Relaxed structures: InVO3

The amount of F in InVO3 was varied, by putting it in place of one O atom (2-fold site) in cells of 40 and 10 atoms. In each cell the atoms and the lattice relaxed.

F substituting for O (2-fold site) in InVO3 (R32), 4.17% F, spin-polarized, relaxed in PBE:
{"group": "C2", "cell": {"a": 11.302, "b": 10.803, "c": 7.751, "beta": 93.44}, "sites": [["F", "2b", 0, 0.6693, 0.5], ["In", "4c", 0.1076, 0.0011, 0.3929], ["In", "4c", 0.1111, 0.4935, 0.3898], ["In", "4c", 0.1404, 0.2474, 0.0984], ["In", "4c", 0.143, 0.7506, 0.1094], ["O", "2a", 0, 0.3628, 0], ["O", "2a", 0, 0.859, 0], ["O", "2b", 0, 0.1614, 0.5], ["O", "4c", 0.0682, 0.0681, 0.139], ["O", "4c", 0.0683, 0.5718, 0.1434], ["O", "4c", 0.0798, 0.4221, 0.6582], ["O", "4c", 0.0841, 0.9186, 0.6632], ["O", "4c", 0.1684, 0.1678, 0.8364], ["O", "4c", 0.1702, 0.6682, 0.8377], ["O", "4c", 0.176, 0.3144, 0.3542], ["O", "4c", 0.1824, 0.8215, 0.3632], ["O", "4c", 0.2474, 0.6103, 0.4986], ["O", "4c", 0.2496, 0.4148, 0.9986], ["V", "4c", 0.1035, 0.502, 0.8976], ["V", "4c", 0.1036, 0.9977, 0.8975], ["V", "4c", 0.1461, 0.249, 0.6028], ["V", "4c", 0.1577, 0.7547, 0.6094]]}

F substituting for O (2-fold site) in InVO3 (R32), 16.7% F, spin-polarized, relaxed in PBE:
10
Lattice="-2.6837 4.745 0.0855 2.7674 4.7933 0 2.7868 -1.609 -4.7753" pbc="T T T"
O 1.662 3.103 -4.669
In 2.814 1.472 -3.939
V 0.17 3.138 -3.326
F 3.723 3.231 -2.388
O 1.055 1.59 -2.346
O 0.952 4.844 -2.344
V 2.736 4.852 -1.363
In -0.029 6.309 -0.751
O 1.985 3.438 0
O 1.959 6.126 -0.021
